Computed properties of NbWMo2Se8 (Imm2)

The starting structure is that of WSe2 (P6_3/mmc), with 1/2 of the W replaced by Mo and 1/4 of the W replaced by Nb in one ordered arrangement.

Method
PBE+D3(BJ): plane-wave DFT (VASP), gave the structure

Computing times, on virtual CPUs of a shared server
Method | k-points | One run
PBE+D3(BJ) (VASP) | 9×9×9 | 4.3 min on 8 CPUs
One run is the wall time to compute the 12-atom cell from scratch, at fixed geometry with those k-points, plus any analysis of its bands, orbitals and charges, which differs between methods.

The density of states is a broadened average over interpolated bands, and can be 20% or more from the value at the Fermi level itself.

Structure
The crystal is orthorhombic (Imm2). Its primitive cell in fractional coordinates:
a, b, c = 3.318, 5.745, 13.046 Å; α, β, γ = 77.28°, 97.31°, 90°
Se 0.0684 0.2677 0.1368
Se 0.8158 0.8511 0.6316
Se 0.9316 0.4044 0.8632
Se 0.6842 0.9826 0.3685
Se 0.5658 0.7644 0.1316
Se 0.3158 0.351 0.6315
Se 0.4342 0.896 0.8684
Se 0.1842 0.4827 0.3684
Nb 0.5 0.1747 0
Mo 0.75 0.5835 0.5
Mo 0.25 0.0835 0.5
W 0 0.6585 0

Properties
Property | PBE+D3(BJ)
Formation energy (eV/atom) | −0.686
Volume per atom (Å³) | 20.04
Density of states within 0.4 eV of E_F (states/eV per atom) | 0.26

It has no band gap in PBE+D3(BJ), and the states at the Fermi level are mainly Nb d, W d and Se p.